Relaxed structures: SbPbF7

In SbPbF7, one Pb atom in 4 was replaced by In or Sn. All runs used one cell of 36 atoms, in which the atoms and the lattice relaxed.

In substituting for Pb in SbPbF7 (P-1), 1 in 4, spin-polarized, relaxed in r2SCAN+rVV10:
36
Lattice="-3.0835 2.1531 -7.094 4.5904 7.2967 0.0357 4.7174 -7.3356 0.0019" pbc="T T T"
F 4.189 3.497 -6.884
F -0.389 3.552 -6.933
F 0.474 -1.084 -6.442
F 0.383 6.133 -6.336
F 1.093 1.434 -5.952
F 5.747 1.341 -5.946
Sb -0.41 0.345 -5.566
Sb 4.244 0.292 -5.524
F 2.742 -0.804 -5.125
F 2.708 6.517 -5.127
Pb 1.816 4.046 -5.016
In 2 -3.18 -4.724
F -1.222 1.83 -4.741
F 3.435 1.793 -4.723
F 4.244 -2.905 -4.163
F 4.428 4.443 -4.179
F 0.336 -0.188 -3.893
F 4.989 -0.232 -3.852
F 1.22 2.328 -3.216
F 5.931 2.343 -3.202
F 1.935 4.985 -2.928
F 2.025 -2.297 -2.807
F 2.76 0.303 -2.342
F 7.414 0.274 -2.322
Pb 4.276 5.375 -2.068
Pb 4.422 -1.957 -2.016
F 3.463 2.88 -1.968
F 3.536 -4.44 -1.924
Sb 1.959 1.804 -1.533
Sb 6.62 1.778 -1.505
F 0.45 0.741 -1.153
F 5.098 0.712 -1.159
F 5.837 -4.021 -0.748
F 5.731 3.248 -0.691
F 1.951 -1.374 -0.168
F 6.603 -1.457 -0.14

In substituting for Pb in SbPbF7 (P-1), 1 in 4, spin-polarized, relaxed in rVV10:
36
Lattice="-3.179 2.2034 -7.26 4.6205 7.3801 0.0588 4.8227 -7.4663 0.032" pbc="T T T"
F -0.497 3.634 -7.057
F 4.171 3.531 -6.989
F 0.457 -1.057 -6.619
F 0.354 6.253 -6.504
F 1.059 1.516 -6.078
F 5.787 1.393 -6.026
Sb -0.458 0.374 -5.702
Sb 4.276 0.279 -5.623
F 2.75 -0.862 -5.243
F 2.674 6.586 -5.235
Pb 1.867 4.075 -5.093
In 2.074 -3.282 -4.796
F 3.42 1.793 -4.795
F -1.312 1.871 -4.846
F 4.461 4.471 -4.276
F 4.328 -2.992 -4.229
F 0.319 -0.176 -4.003
F 5.032 -0.254 -3.913
F 1.21 2.35 -3.266
F 5.968 2.324 -3.21
F 1.953 5.063 -2.974
F 2.068 -2.346 -2.839
F 2.788 0.29 -2.358
F 7.506 0.222 -2.312
Pb 4.31 5.444 -2.112
Pb 4.5 -2.008 -2.039
F 3.5 2.917 -1.972
F 3.602 -4.521 -1.94
Sb 1.958 1.822 -1.545
Sb 6.688 1.756 -1.486
F 0.419 0.724 -1.172
F 5.143 0.652 -1.134
F 5.917 -4.102 -0.724
F 5.78 3.254 -0.658
F 1.961 -1.384 -0.162
F 6.723 -1.502 -0.113

Sn substituting for Pb in SbPbF7 (P-1), 1 in 4, relaxed in r2SCAN+rVV10:
36
Lattice="-3.0842 2.1618 -7.0442 4.6476 7.3349 0.0142 4.7558 -7.3612 -0.0134" pbc="T T T"
F 4.296 3.54 -6.863
F -0.33 3.561 -6.89
F 0.497 -1.123 -6.347
F 0.41 6.172 -6.306
F 5.836 1.336 -5.96
F 1.127 1.403 -5.915
Sb -0.391 0.342 -5.52
Sb 4.321 0.313 -5.507
F 2.813 -0.748 -5.092
F 2.773 6.563 -5.118
Pb 1.786 4.084 -4.996
Sn 1.821 -3.183 -4.819
F -1.197 1.822 -4.699
F 3.532 1.832 -4.726
F 4.417 -2.872 -4.128
F 4.413 4.467 -4.145
F 0.352 -0.209 -3.848
F 5.079 -0.2 -3.836
F 1.269 2.328 -3.215
F 5.975 2.342 -3.214
F 2.018 -2.34 -2.909
F 1.995 5.035 -2.886
F 2.824 0.309 -2.343
F 7.51 0.298 -2.329
Pb 4.471 -1.965 -2.042
Pb 4.271 5.423 -2.029
F 3.556 -4.446 -1.929
F 3.502 2.898 -1.948
Sb 2.005 1.804 -1.534
Sb 6.701 1.805 -1.526
F 5.192 0.731 -1.155
F 0.496 0.742 -1.148
F 5.903 -4.049 -0.771
F 5.82 3.282 -0.72
F 6.691 -1.451 -0.181
F 1.994 -1.408 -0.186

Sn substituting for Pb in SbPbF7 (P-1), 1 in 4, relaxed in rVV10:
36
Lattice="-3.136 2.2045 -7.1885 4.6887 7.4329 0.0163 4.829 -7.4793 -0.0024" pbc="T T T"
F -0.36 3.625 -7.014
F 4.33 3.589 -6.979
F 0.512 -1.124 -6.497
F 0.416 6.28 -6.452
F 5.895 1.387 -6.067
F 1.131 1.463 -6.037
Sb 4.363 0.317 -5.618
Sb -0.403 0.354 -5.64
F 2.828 -0.781 -5.202
F 2.772 6.648 -5.229
Pb 1.836 4.138 -5.078
Sn 1.909 -3.24 -4.907
F -1.237 1.864 -4.809
F 3.538 1.855 -4.815
F 4.435 -2.943 -4.223
F 4.439 4.517 -4.238
F 0.354 -0.197 -3.932
F 5.129 -0.208 -3.91
F 1.268 2.356 -3.271
F 6.041 2.354 -3.262
F 2.046 -2.362 -2.938
F 1.998 5.113 -2.932
F 2.856 0.301 -2.376
F 7.614 0.285 -2.36
Pb 4.515 -1.998 -2.087
Pb 4.326 5.492 -2.086
F 3.55 2.943 -1.979
F 3.617 -4.515 -1.949
Sb 2.023 1.828 -1.555
Sb 6.774 1.812 -1.537
F 0.492 0.731 -1.156
F 5.241 0.702 -1.162
F 5.968 -4.129 -0.751
F 5.862 3.308 -0.71
F 6.773 -1.486 -0.184
F 2.019 -1.434 -0.2
